Mg2AgAuO4 (Cmmm)

Mg2AgAuO4 was derived from MgAgO2 (Cmmm) by replacing 50% of the Ag by Au in an ordered pattern.

How was it computed?
Structure relaxed by r2SCAN in the program VASP. Relaxed separately: the machine-learned potential SevenNet-0.

Computing times, on virtual CPUs of a shared Intel Xeon server
Method | k-points | One run
r2SCAN (VASP) | 8×8×13 | 3.8 min on 2 CPUs
revTPSS (VASP) | 8×8×13 | 4.1 min on 2 CPUs
MS0 (VASP) | 8×8×13 | 3.6 min on 2 CPUs
SevenNet-0 | n/a | under 1 s on 1 CPU
One run is the wall time to compute the 8-atom cell from scratch, at fixed geometry with those k-points, plus any analysis of its bands, orbitals and charges, which differs between methods.

The density of states is a broadened average over interpolated bands, and can be 20% or more from the value at the Fermi level itself.

Where are the atoms?
The crystal is orthorhombic (Cmmm). Its primitive cell in POSCAR format:
Mg2AgAuO4
1.0
2.8064 -5.6175 0
2.8064 5.6175 0
0 0 2.9974
O Mg Au Ag
4 2 1 1
Direct
0.8156 0.1844 0
0.1844 0.8156 0
0.6203 0.3797 0.5
0.3797 0.6203 0.5
0 0.5 0.5
0.5 0 0.5
0 0 0
0.5 0.5 0

What does the calculation predict?
Property | Method and value
Formation energy (eV/atom) | r2SCAN gives −1.534, SevenNet-0 gives −1.341
Volume per atom (Å³) | r2SCAN gives 11.81, SevenNet-0 gives 12.48
Bulk modulus (GPa) | r2SCAN gives 145, SevenNet-0 gives 101
Density of states within 0.4 eV of E_F (states/eV per atom) | r2SCAN gives 0.29
Shear modulus (GPa) | r2SCAN gives 58, SevenNet-0 gives 34
Debye temperature from elasticity (K) | r2SCAN gives 410, SevenNet-0 gives 321

It has no band gap in r2SCAN, and the states at the Fermi level are mainly O p and Ag d. The hybrid HSE06 in the program VASP has no result, as it failed a test of convergence.

What is known of its stability?
At 0 K, PBEsol in the program VASP finds no imaginary vibration at the zone centre.